Tetragonal MoIrO6 from first principles

This crystal was built from WIrO6 (P4/mmm; itself made from IrO3 by substitution) by replacing W by Mo.

Method
The geometry is from PBE (VASP, 520 eV cutoff) under symmetry constraints. Values from the machine-learned potential SevenNet-0 follow a separate relaxation.

Computing times, on virtual CPUs of a shared server
Method | k-points | One run
PBE (VASP) | 9×9×5 | 64 s on 2 CPUs
SevenNet-0 | n/a | under 1 s on 1 CPU
One run is the wall time to compute the 8-atom cell from scratch, at fixed geometry with those k-points, plus any analysis of its bands, orbitals and charges, which differs between methods.

A machine-learned potential finds that this structure, once disturbed, distorts and gains at least 40 meV per atom. The density of states is a broadened average over interpolated bands, and can be 20% or more from the value at the Fermi level itself.

Structure
The crystal is tetragonal (P4/mmm). Its primitive cell in extended XYZ format, in Å:
8
Lattice="3.7994 0 0 0 3.7994 0 0 0 7.6005" pbc="T T T"
O 1.9 0 0
O 1.9 1.9 5.715
O 0 1.9 0
O 1.9 0 3.8
O 1.9 1.9 1.885
O 0 1.9 3.8
Mo 1.9 1.9 0
Ir 1.9 1.9 3.8

Properties
Formation energy (eV/atom): PBE gives −1.165
Volume per atom (Å³): PBE gives 13.71, SevenNet-0 gives 13.96
Bulk modulus (GPa): SevenNet-0 gives 208
Density of states at E_F (states/eV per atom): PBE gives 0.37

It has no band gap in PBE, and the states at the Fermi level are mainly O p and Ir d.

Stability
At 0 K, SevenNet-0 finds it unstable, with imaginary vibration at the zone centre (down to 179i cm⁻¹).